Relaxed structures: MnFe4CoNi2

One point defect at a time was put into MnFe4CoNi2: Co-on-Fe antisite (next to 4 Fe, 4 Mn and 4 Ni); Mn-on-Ni antisite. The perfect cell has 32 atoms. Its lattice was held, and the atoms relaxed.

MnFe4CoNi2 (P2/m), spin-polarized, relaxed in PBEsol (doubtful):
{"group": "P2/m", "cell": {"a": 4.293, "b": 2.456, "c": 8.169, "beta": 99.5}, "sites": [["Co", "1f", 0, 0.5, 0.5], ["Fe", "1a", 0, 0, 0], ["Fe", "1g", 0.5, 0, 0.5], ["Fe", "2m", 0.2489, 0, 0.7495], ["Mn", "1e", 0.5, 0.5, 0], ["Ni", "2n", 0.2507, 0.5, 0.2484]]}

A neutral Co-on-Fe antisite (next to 4 Fe, 4 Mn and 4 Ni) in MnFe4CoNi2 (P2/m), 32-atom cell, spin-polarized, relaxed in PBEsol (doubtful):
{"group": "C2/m", "cell": {"a": 8.587, "b": 9.822, "c": 8.578, "beta": 110.08}, "sites": [["Co", "2a", 0, 0, 0], ["Co", "8j", 0.2496, 0.375, 0.4996], ["Fe", "2b", 0, 0.5, 0], ["Fe", "2c", 0, 0, 0.5], ["Fe", "2d", 0, 0.5, 0.5], ["Fe", "4g", 0, 0.2496, 0], ["Fe", "4h", 0, 0.2498, 0.5], ["Fe", "4i", 0.2489, 0, 0.2503], ["Fe", "4i", 0.2489, 0.5, 0.2507], ["Fe", "8j", 0.2498, 0.2492, 0.7488], ["Mn", "8j", 0.2493, 0.1243, 0.9996], ["Ni", "8j", 0.0011, 0.1247, 0.752], ["Ni", "8j", 0.0015, 0.3752, 0.7518]]}

A neutral Mn-on-Ni antisite in MnFe4CoNi2 (P2/m), 32-atom cell, spin-polarized, relaxed in PBEsol (doubtful):
32
Lattice="-4.2933 4.9111 -0.0344 -4.2933 -4.9111 -0.0344 2.8798 0 8.0805" pbc="T T T"
Mn -2.163 1.228 -0.001
Ni -3.57 -3.683 1.974
Fe -5.716 -2.458 1.969
Fe -1.425 -2.457 2.01
Ni -3.57 -1.228 1.971
Fe -5.719 0.001 1.975
Fe -1.422 0.002 2.004
Ni -3.573 1.228 1.98
Ni -3.57 3.683 1.971
Fe -2.853 -4.907 4.01
Fe -2.853 -2.46 4.01
Co -4.998 -1.23 3.992
Co -0.705 -1.225 4.026
Fe -2.856 -0.003 4.005
Co -5.003 1.228 3.994
Co -0.707 1.228 4.027
Fe -2.856 2.458 4.005
Mn -2.116 -3.683 6.044
Fe -4.273 -2.458 6.011
Fe 0.012 -2.456 6.038
Ni -2.133 -1.229 6.036
Fe -4.282 0 6.004
Fe 0.02 0.003 6.045
Ni -2.136 1.228 6.037
Ni -2.133 3.684 6.036
Fe -1.421 -2.461 8.035
Mn -3.559 -1.232 8.022
Fe -1.414 0.001 8.042
Mn -3.574 1.228 8.022
Fe -1.414 2.455 8.042
Mn 0.735 -1.224 8.056
Fe 2.872 0.005 8.07
